Relaxed structures: K2ScBiTe4

In K2ScBiTe4, one Bi atom in 4 was replaced by Sn or Pb. All runs used one cell of 32 atoms, in which the atoms and the lattice relaxed.

Sn substituting for Bi in K2ScBiTe4 (P2/m), 1 in 4, spin-polarized, relaxed in r2SCAN:
{"group": "C2/m", "cell": {"a": 15.451, "b": 17.661, "c": 9.682, "beta": 122.53}, "sites": [["Bi", "2c", 0, 0, 0.5], ["Bi", "4h", 0, 0.2511, 0.5], ["K", "2a", 0, 0, 0], ["K", "2b", 0, 0.5, 0], ["K", "4g", 0, 0.2519, 0], ["K", "8j", 0.2496, 0.125, 0.0005], ["Sc", "8j", 0.2499, 0.3754, 0.5], ["Sn", "2d", 0, 0.5, 0.5], ["Te", "4i", 0.2363, 0.5, 0.6975], ["Te", "4i", 0.2404, 0, 0.7016], ["Te", "8j", 0.0216, 0.3775, 0.2954], ["Te", "8j", 0.0224, 0.1253, 0.2917], ["Te", "8j", 0.2406, 0.2495, 0.7008]]}

Sn substituting for Bi in K2ScBiTe4 (P2/m), 1 in 4, spin-polarized, relaxed in PBEsol:
{"group": "C2/m", "cell": {"a": 15.27, "b": 17.398, "c": 9.6, "beta": 122.52}, "sites": [["Bi", "2c", 0, 0, 0.5], ["Bi", "4h", 0, 0.2513, 0.5], ["K", "2a", 0, 0, 0], ["K", "2b", 0, 0.5, 0], ["K", "4g", 0, 0.252, 0], ["K", "8j", 0.2496, 0.125, 0.0008], ["Sc", "8j", 0.2498, 0.3755, 0.4997], ["Sn", "2d", 0, 0.5, 0.5], ["Te", "4i", 0.2368, 0.5, 0.6971], ["Te", "4i", 0.2409, 0, 0.7019], ["Te", "8j", 0.0223, 0.3777, 0.295], ["Te", "8j", 0.023, 0.1255, 0.2916], ["Te", "8j", 0.241, 0.2495, 0.7005]]}

Sn substituting for Bi in K2ScBiTe4 (P2/m), 1 in 4, spin-polarized, relaxed in r2SCAN+rVV10:
{"group": "C2/m", "cell": {"a": 15.356, "b": 17.535, "c": 9.61, "beta": 122.62}, "sites": [["Bi", "2c", 0, 0, 0.5], ["Bi", "4h", 0, 0.2511, 0.5], ["K", "2a", 0, 0, 0], ["K", "2b", 0, 0.5, 0], ["K", "4g", 0, 0.2521, 0], ["K", "8j", 0.2497, 0.125, 0.0006], ["Sc", "8j", 0.2499, 0.3754, 0.5], ["Sn", "2d", 0, 0.5, 0.5], ["Te", "4i", 0.2368, 0.5, 0.6992], ["Te", "4i", 0.241, 0, 0.7034], ["Te", "8j", 0.0208, 0.3776, 0.2935], ["Te", "8j", 0.0216, 0.1253, 0.2897], ["Te", "8j", 0.2412, 0.2495, 0.7026]]}

Pb substituting for Bi in K2ScBiTe4 (P2/m), 1 in 4, relaxed in r2SCAN:
{"group": "C2/m", "cell": {"a": 15.498, "b": 17.719, "c": 9.702, "beta": 122.59}, "sites": [["Bi", "2c", 0, 0, 0.5], ["Bi", "4h", 0, 0.2515, 0.5], ["K", "2a", 0, 0, 0], ["K", "2b", 0, 0.5, 0], ["K", "4g", 0, 0.2484, 0], ["K", "8j", 0.2489, 0.3752, 0.9979], ["Pb", "2d", 0, 0.5, 0.5], ["Sc", "8j", 0.2499, 0.1247, 0.5009], ["Te", "4i", 0.2401, 0, 0.7017], ["Te", "4i", 0.2428, 0.5, 0.7], ["Te", "8j", 0.0223, 0.1254, 0.2934], ["Te", "8j", 0.0239, 0.3735, 0.2908], ["Te", "8j", 0.2397, 0.2499, 0.6998]]}

Pb substituting for Bi in K2ScBiTe4 (P2/m), 1 in 4, relaxed in PBEsol:
{"group": "C2/m", "cell": {"a": 15.4, "b": 17.33, "c": 9.673, "beta": 122.96}, "sites": [["Bi", "2c", 0, 0, 0.5], ["Bi", "4h", 0, 0.2522, 0.5], ["K", "2a", 0, 0, 0], ["K", "2b", 0, 0.5, 0], ["K", "4g", 0, 0.2481, 0], ["K", "8j", 0.2485, 0.3752, 0.9974], ["Pb", "2d", 0, 0.5, 0.5], ["Sc", "8j", 0.2498, 0.3756, 0.4997], ["Te", "4i", 0.2406, 0, 0.7016], ["Te", "4i", 0.2444, 0.5, 0.701], ["Te", "8j", 0.0229, 0.1258, 0.2937], ["Te", "8j", 0.0249, 0.3735, 0.2898], ["Te", "8j", 0.2402, 0.25, 0.6993]]}

Pb substituting for Bi in K2ScBiTe4 (P2/m), 1 in 4, relaxed in r2SCAN+rVV10:
{"group": "C2/m", "cell": {"a": 15.404, "b": 17.585, "c": 9.631, "beta": 122.68}, "sites": [["Bi", "2c", 0, 0, 0.5], ["Bi", "4h", 0, 0.2515, 0.5], ["K", "2a", 0, 0, 0], ["K", "2b", 0, 0.5, 0], ["K", "4g", 0, 0.2484, 0], ["K", "8j", 0.249, 0.3752, 0.9979], ["Pb", "2d", 0, 0.5, 0.5], ["Sc", "8j", 0.25, 0.1247, 0.5009], ["Te", "4i", 0.2407, 0, 0.7036], ["Te", "4i", 0.2431, 0.5, 0.7017], ["Te", "8j", 0.0215, 0.1254, 0.2914], ["Te", "8j", 0.0229, 0.3738, 0.2889], ["Te", "8j", 0.2403, 0.2499, 0.7017]]}
